Relaxed structures: BaSrPt

Films of BaSrPt with (110) faces were cut to different thicknesses. Each has the bulk's composition, and bare surfaces. The in-plane lattice was held at the bulk's, and all atoms relaxed.

BaSrPt (F-43m), relaxed in PBEsol:
{"group": "F-43m", "cell": {"a": 7.437}, "sites": [["Ba", "4a", 0, 0, 0], ["Pt", "4c", 0.25, 0.25, 0.25], ["Sr", "4b", 0, 0, 0.5]]}

The (110) surface of BaSrPt (F-43m), 5.3 Å film, relaxed in r2SCAN:
6
Lattice="7.5473 0 0 0 5.3368 0 0 0 15.6292" pbc="T T F"
Ba 3.8 2.668 6.297
Sr 7.468 2.668 6.486
Pt 5.713 0 6.955
Pt 1.939 2.668 8.674
Sr 3.695 0 9.143
Ba 0.027 0 9.332

The (110) surface of BaSrPt (F-43m), 5.3 Å film, relaxed in PBEsol:
6
Lattice="7.4366 0 0 0 5.2585 0 0 0 15.6292" pbc="T T F"
Ba 3.747 2.629 6.334
Sr 7.363 2.629 6.485
Pt 5.622 0 6.954
Pt 1.904 2.629 8.675
Sr 3.645 0 9.145
Ba 0.029 0 9.295

The (110) surface of BaSrPt (F-43m), 10.5 Å film, relaxed in r2SCAN:
12
Lattice="7.5473 0 0 0 5.3368 0 0 0 20.8877" pbc="T T F"
Ba 3.8 2.668 6.279
Sr 7.459 2.668 6.559
Pt 5.672 0 6.777
Pt 1.92 2.668 8.961
Sr 3.778 0 9.106
Ba 0.013 0 9.189
Ba 3.787 2.668 11.699
Sr 0.004 2.668 11.782
Pt 5.693 0 11.926
Pt 1.899 2.668 14.111
Sr 3.686 0 14.328
Ba 0.026 0 14.609

The (110) surface of BaSrPt (F-43m), 10.5 Å film, relaxed in PBEsol:
12
Lattice="7.4366 0 0 0 5.2585 0 0 0 20.8877" pbc="T T F"
Ba 3.745 2.629 6.364
Sr 7.355 2.629 6.59
Pt 5.587 0 6.832
Pt 1.889 2.629 8.982
Sr 3.721 0 9.144
Ba 0.012 0 9.202
Sr 0.003 2.629 11.744
Ba 3.731 2.629 11.686
Pt 5.608 0 11.906
Pt 1.869 2.629 14.056
Sr 3.637 0 14.298
Ba 0.027 0 14.524

The (110) surface of BaSrPt (F-43m), 15.8 Å film, relaxed in r2SCAN:
18
Lattice="7.5473 0 0 0 5.3368 0 0 0 26.1462" pbc="T T F"
Ba 3.789 2.668 6.237
Sr 7.449 2.668 6.521
Pt 5.661 0 6.724
Pt 1.916 2.668 8.952
Ba 0.011 0 9.137
Sr 3.778 0 9.074
Ba 3.782 2.668 11.709
Pt 5.674 0 11.787
Sr 0.015 2.668 11.763
Ba 0.009 0 14.438
Sr 3.789 0 14.383
Pt 1.901 2.668 14.359
Ba 3.785 2.668 17.009
Sr 0.004 2.668 17.072
Pt 5.69 0 17.194
Pt 1.887 2.668 19.422
Sr 3.675 0 19.625
Ba 0.015 0 19.909

The (110) surface of BaSrPt (F-43m), 15.8 Å film, relaxed in PBEsol:
18
Lattice="7.4366 0 0 0 5.2585 0 0 0 26.1462" pbc="T T F"
Ba 3.742 2.629 6.359
Sr 7.353 2.629 6.589
Pt 5.581 0 6.815
Pt 1.887 2.629 9.01
Sr 3.719 0 9.144
Ba 0.008 0 9.192
Ba 3.722 2.629 11.735
Pt 5.584 0 11.807
Sr 0.009 2.629 11.772
Pt 1.866 2.629 14.34
Ba 0.004 0 14.411
Sr 3.728 0 14.375
Sr 0.001 2.629 17.002
Ba 3.726 2.629 16.954
Pt 5.606 0 17.136
Pt 1.862 2.629 19.331
Sr 3.635 0 19.557
Ba 0.023 0 19.787

The (110) surface of BaSrPt (F-43m), 21.0 Å film, relaxed in r2SCAN:
24
Lattice="7.5473 0 0 0 5.3368 0 0 0 31.4046" pbc="T T F"
Ba 3.813 2.668 6.19
Sr 7.474 2.668 6.47
Pt 5.684 0 6.676
Pt 1.926 2.668 8.909
Sr 3.801 0 9.029
Ba 0.031 0 9.092
Pt 5.651 0 11.736
Ba 3.742 2.668 11.679
Sr 7.52 2.668 11.722
Sr 3.772 0 14.361
Ba 7.54 0 14.384
Pt 1.878 2.668 14.36
Pt 5.652 0 17.045
Ba 3.767 2.668 17.02
Sr 7.546 2.668 17.043
Sr 3.746 0 19.683
Ba 7.515 0 19.726
Pt 1.878 2.668 19.669
Ba 3.805 2.668 22.312
Sr 0.027 2.668 22.375
Pt 5.699 0 22.496
Pt 1.91 2.668 24.729
Sr 3.7 0 24.934
Ba 0.039 0 25.215

The (110) surface of BaSrPt (F-43m), 21.0 Å film, relaxed in PBEsol:
24
Lattice="7.4366 0 0 0 5.2585 0 0 0 31.4046" pbc="T T F"
Ba 3.772 2.629 6.363
Sr 7.382 2.629 6.594
Pt 5.608 0 6.819
Pt 1.898 2.629 9.017
Sr 3.739 0 9.144
Ba 0.028 0 9.203
Ba 3.692 2.629 11.748
Pt 5.565 0 11.806
Sr 7.412 2.629 11.784
Sr 3.701 0 14.384
Ba 7.42 0 14.409
Pt 1.839 2.629 14.378
Pt 5.557 0 17.027
Ba 3.702 2.629 16.995
Sr 7.419 2.629 17.02
Sr 3.694 0 19.621
Pt 1.847 2.629 19.598
Ba 7.411 0 19.657
Ba 3.747 2.629 22.202
Sr 0.021 2.629 22.261
Pt 5.616 0 22.388
Pt 1.89 2.629 24.586
Sr 3.664 0 24.811
Ba 0.054 0 25.042
